Crystal record: Li3CdSc8Ni4 (I4/mmm)

Li3CdSc8Ni4 was modelled from MgSc2Ni (P4/mmm) by replacing Mg by Li, then replacing 25% of the Li by Zn in an ordered pattern, then replacing Zn by Cd.

The geometry is from r2SCAN (VASP, 520 eV cutoff) under symmetry constraints. Single-point runs followed with vdW-DF3-opt2 (Quantum ESPRESSO). Values from PBEsol (VASP) and the machine-learned potential PET-OMat-S follow a separate relaxation.

Computing times, on virtual CPUs of a shared Intel Xeon server
Method | k-points | One run
r2SCAN (VASP) | 6×6×6 | not given
PBEsol (VASP) | 6×6×6 | not given
vdW-DF3-opt2 (Quantum ESPRESSO) | 6×6×6 | 8.2 min on 12 CPUs
PET-OMat-S | n/a | under 1 s on 1 CPU
One run is the wall time to compute the 16-atom cell from scratch, at fixed geometry with those k-points, plus any analysis of its bands, orbitals and charges, which differs between methods.

The properties listed below are for a state with no moment on Ni. vdW-DF3-opt2 is a nonlocal van der Waals functional of the third generation, whose exchange and kernel were fitted together to molecular dimers. The density of states is a broadened average over interpolated bands, and can be 20% or more from the value at the Fermi level itself. The k-mesh alone can make changes of about 3% in the density of states, so its trend here is hardly resolved.

Tetragonal, I4/mmm (No. 139), with a = 6.374 Å, c = 14.746 Å
Cd 2b (0, 0, 1/2)
Li 4c (0, 1/2, 0), 2a (0, 0, 0)
Sc 16m (0.251, 0.251, 0.1472)
Ni 4e (0, 0, 0.2459), 4d (0, 1/2, 1/4)

Property | r2SCAN | PBEsol | PET-OMat-S | vdW-DF3-opt2
Formation energy (eV/atom) | −0.255 | −0.252 | −0.261 | n/a
Volume per atom (Å³) | 18.72 | 18.17 | 18.80 | n/a
Bulk modulus (GPa) | n/a | n/a | 55 | n/a
Density of states within 0.4 eV of E_F (states/eV per atom) | 0.73 | 0.85 | n/a | 0.87

It has no band gap in r2SCAN. r2SCAN in the program GPAW has no result, as it didn't converge within the allowed steps.

At 0 K, PET-OMat-S finds no imaginary vibration in a supercell of 64 atoms.